CsMgSbCl6 (P312)

This crystal was built from CsCaSbCl6 (P312) by replacing Ca by Mg.

Structure relaxed by r2SCAN in our DFT code. Also run on that structure: the hybrid HSE06 (our DFT code). Relaxed separately: PBEsol (our DFT code) and the machine-learned potential PET-OMat-S.

Computing times, on virtual CPUs of a shared AMD EPYC server
Method | k-points | One run
r2SCAN (our DFT code) | 4×4×4 | 43 s on 1 CPU
PBEsol (our DFT code) | 4×4×4 | 31 s on 1 CPU
v2-sregTM (VASP) | 4×4×4 | not given
DD-RSH-CAM (VASP) | 3×3×2 | not given
HSE06 (our DFT code) | 3×3×2 | 68 s on 1 CPU
HSE06+BSE (VASP) | 4×4×3 | not given
PET-OMat-S | n/a | under 1 s on 1 CPU
One run is the wall time to compute the 9-atom cell from scratch, at fixed geometry with those k-points, plus any analysis of its bands, orbitals and charges, which differs between methods. One run of DD-RSH-CAM (VASP) leaves out the run for its permittivity. The time of a method with +BSE in its name includes its semilocal bands and screening, but not the run whose gap it borrows.

Spin-orbit coupling is left out of the properties listed below, though the crystal holds Sb.

The crystal is trigonal (P312). Its primitive cell in extended XYZ format, in Å:
9
Lattice="6.745 0 0 -3.3725 5.8413 0 0 0 7.8209" pbc="T T T"
Cl -0.874 5.743 5.383
Cl -1.164 2.213 5.383
Cl 2.038 3.727 5.383
Cl -2.038 3.727 2.438
Cl 0.874 5.743 2.438
Cl 1.164 2.213 2.438
Mg 0 3.894 3.91
Sb 3.373 1.947 3.91
Cs 0 0 0

Cs has 6 Cl at 3.49 Å; Mg has 6 Cl at 2.52 Å; Sb has 6 Cl at 2.67 Å.

At 0 K, r2SCAN finds no imaginary vibration at the zone centre.

Property | r2SCAN | HSE06 | PBEsol | PET-OMat-S
Band gap (eV) | 3.78 | 4.32 | 3.41 | n/a
Formation energy (eV/atom) | −1.695 | n/a | −1.541 | −1.672
Volume per atom (Å³) | 34.24 | n/a | 33.29 | 35.13
Mean static permittivity | 9.1 | n/a | 8.6 | n/a
Bulk modulus (GPa) | n/a | n/a | 16 | 14
Harmonic-mean electron mass (m_e) | 1.506 | n/a | 1.305 | n/a
Long-wavelength refractive index | 1.67 | n/a | 1.73 | n/a
Shear modulus (GPa) | n/a | n/a | 5 | 5
Debye temperature from elasticity (K) | n/a | n/a | 145 | 147

In r2SCAN the gap is indirect; the valence edge is mainly Cl p and Sb s; the conduction edge is mainly Sb p and Cl p. The hybrid DD-RSH-CAM in the program VASP disagrees on the band gap, giving 5.88 eV. Excitons were added by the Bethe-Salpeter equation (HSE06+BSE, in VASP), on PBEsol bands moved rigidly to the gap of HSE06. In tests, such excitons' binding energies lay up to 35% above those of published calculations. The ions are held still. In a polar crystal their screening weakens the real binding, at times severalfold if it is well under 1 eV. The equation's k-mesh and limited bands can put its refractive index 5% off, or 10% near the absorption edge. HSE06's gap is often 1 to 3 eV too narrow in a wide-gap crystal, and about 1 eV in a thin film, which puts the excitons too low by as much, and an index up to 15% too high. In HSE06+BSE, the lowest direct exciton's binding energy is 1.13 eV, the lowest bright exciton's energy is 3.30 eV and the mean refractive index at 589 nm is 2.01. The binding energy counts from the smallest direct gap, and that exciton is bright.